Relaxed structures: Al2O3

In Al2O3, one Al atom in 16 (4-fold site) was replaced by Zn or Ga. All runs used one cell of 40 atoms, in which the atoms and the lattice relaxed.

Zn substituting for Al (4-fold site) in Al2O3 (C2/m), 1 in 16, spin-polarized, relaxed in PBE:
40
Lattice="4.6252 1.4736 5.5198 -6.0098 4.4238 -0.0073 -1.3866 -5.902 5.5169" pbc="T T T"
Al -1.344 0.001 1.138
O -0.412 -1.468 1.426
O -0.408 1.471 1.429
Al -4.558 2.956 1.743
O -2.687 0.001 2.34
O -2.692 2.954 2.374
O 1.271 -0.026 3.147
O -4.696 1.494 3.128
Al -2.845 -1.495 3.742
Al -2.845 1.493 3.74
Al -2.868 4.44 3.767
O -0.981 -1.489 4.095
O -0.979 1.476 4.093
Al -0.014 -2.955 4.38
Al -0.05 -0.008 4.389
Al -0.033 2.955 4.379
O -3.175 -0.001 4.792
O -3.143 -2.958 4.913
O -3.14 2.954 4.914
O 2.845 1.473 4.952
O 0.405 -2.97 6.109
O -5.643 -1.476 6.104
O 0.371 -0.009 6.112
O 0.4 2.969 6.101
Al -2.752 -2.963 6.646
Zn -2.78 -0.001 6.647
Al -2.742 2.956 6.644
O -1.722 -1.582 6.981
O -1.716 1.576 6.986
Al 0.072 -4.43 7.277
Al 0.091 -1.491 7.27
Al 0.102 1.482 7.255
O 1.936 -1.479 7.894
O -4.165 -0.01 8.001
O -0.076 -0.01 8.642
O -0.09 -2.942 8.671
Al 1.763 -2.975 9.295
O -2.366 -1.472 9.596
O -2.355 1.47 9.593
Al -1.403 -0.004 9.885

Ga substituting for Al (4-fold site) in Al2O3 (C2/m), 1 in 16, relaxed in PBE:
40
Lattice="4.603 1.4678 5.5202 -5.9861 4.426 -0.0083 -1.3709 -5.8923 5.5133" pbc="T T T"
Al -1.35 0.001 1.123
O -0.408 -1.464 1.42
O -0.414 1.47 1.423
Al -4.534 2.957 1.744
O -2.67 0.001 2.361
O -2.674 2.946 2.38
O 1.282 -0.006 3.139
O -4.684 1.489 3.117
Al -2.829 -1.482 3.745
Al -2.833 1.486 3.747
Al -2.844 4.423 3.772
O -0.969 -1.482 4.098
O -0.972 1.473 4.097
Al -0.009 -2.951 4.388
Al -0.031 -0.004 4.387
Al -0.031 2.952 4.39
O -3.164 0.001 4.849
O -3.135 -2.945 4.908
O 2.833 1.469 4.926
O -3.142 2.948 4.908
O 0.408 -2.957 6.117
O -5.597 -1.462 6.11
O 0.372 -0.006 6.115
O 0.398 2.959 6.114
Al -2.737 -2.962 6.635
Ga -2.735 0.001 6.637
Al -2.735 2.965 6.632
O -1.753 -1.533 6.944
O -1.751 1.535 6.942
Al 0.072 -4.42 7.271
Al 0.089 -1.484 7.265
Al 0.092 1.479 7.256
O 1.937 -1.474 7.894
O -4.085 0.001 7.947
O -0.084 -0.006 8.633
O -0.082 -2.945 8.657
Al 1.772 -2.953 9.296
O -2.347 -1.466 9.609
O -2.344 1.473 9.607
Al -1.393 0.003 9.898
